Relaxed structures: In5AlN6

One point defect at a time was put into In5AlN6: N vacancy (site 1 of 6); In vacancy (site 2 of 5); N interstitial. The perfect cell has 36 atoms. Its lattice was held, and the atoms relaxed.

A neutral N vacancy (site 1 of 6) in In5AlN6 (P3m1), 36-atom cell, relaxed in PBE (VASP):
{"group": "P31m", "cell": {"a": 6.069, "c": 17.109}, "sites": [["Al", "3c", 0, 0.334, 0.6694], ["In", "1a", 0, 0, 0.165], ["In", "1a", 0, 0, 0.5127], ["In", "1a", 0, 0, 0.8227], ["In", "2b", "1/3", "2/3", 0.1686], ["In", "2b", "1/3", "2/3", 0.5096], ["In", "2b", "1/3", "2/3", 0.8235], ["In", "3c", 0, 0.3159, 0.3382], ["In", "3c", 0, 0.3328, 0.995], ["N", "1a", 0, 0, 0.6411], ["N", "1a", 0, 0, 0.9509], ["N", "2b", "1/3", "2/3", 0.2961], ["N", "2b", "1/3", "2/3", 0.6393], ["N", "2b", "1/3", "2/3", 0.9517], ["N", "3c", 0, 0.3311, 0.4657], ["N", "3c", 0, 0.3335, 0.1242], ["N", "3c", 0, 0.3341, 0.7793]]}

A neutral In vacancy (site 2 of 5) in In5AlN6 (P3m1), 36-atom cell, spin-polarized, relaxed in PBE (VASP):
{"group": "P31m", "cell": {"a": 6.069, "c": 17.109}, "sites": [["Al", "1a", 0, 0, 0.6684], ["Al", "2b", "1/3", "2/3", 0.6682], ["In", "1a", 0, 0, 0.3372], ["In", "2b", "1/3", "2/3", 0.34], ["In", "2b", "1/3", "2/3", 0.9982], ["In", "3c", 0, 0.6624, 0.1679], ["In", "3c", 0, 0.6678, 0.8219], ["In", "3c", 0, 0.6679, 0.5103], ["N", "1a", 0, 0, 0.139], ["N", "1a", 0, 0, 0.4652], ["N", "1a", 0, 0, 0.7782], ["N", "2b", "1/3", "2/3", 0.124], ["N", "2b", "1/3", "2/3", 0.4672], ["N", "2b", "1/3", "2/3", 0.7777], ["N", "3c", 0, 0.638, 0.9468], ["N", "3c", 0, 0.6641, 0.2959], ["N", "3c", 0, 0.6673, 0.6393]]}

A neutral N interstitial in In5AlN6 (P3m1), 36-atom cell, spin-polarized, relaxed in PBE (VASP):
37
Lattice="0 -6.0687 0 5.2556 3.0343 0 0 0 17.1095" pbc="T T T"
N 3.47 -4.03 2.122
N 1.695 -0.998 2.097
N 5.212 -0.975 2.097
In 1.7 -5.04 2.826
In 3.459 -1.992 2.826
In 5.215 1.031 2.886
N 1.67 -5.03 5
N 3.436 -1.971 5
N 5.186 1.048 5.073
In 3.399 -3.989 5.729
In 1.702 -0.965 5.777
In 5.188 -0.997 5.777
N 3.331 -3.95 7.898
N 1.689 -0.961 7.964
N 5.177 -0.988 7.964
In 5.111 1.091 8.485
In 1.667 -5.025 8.759
In 3.43 -1.971 8.759
N 4.741 1.305 10.616
N 3.572 -1.974 10.976
N 1.74 0.922 10.976
N 0.601 -2.374 11.104
Al 0.096 -4.273 11.527
Al 3.307 -3.936 11.453
Al 1.993 -0.987 11.527
N 3.493 -4.043 13.323
N 0.011 -4.1 13.398
N 1.801 -0.999 13.398
In 0.012 -2.034 14.037
In 3.521 -2.052 14.168
In 1.782 1.006 14.168
N 5.233 1.021 16.232
N 1.742 -5.048 16.328
N 3.487 -2.025 16.328
In 1.716 -1.016 17.031
In 5.238 -0.984 17.031
In 3.506 2.018 17.058
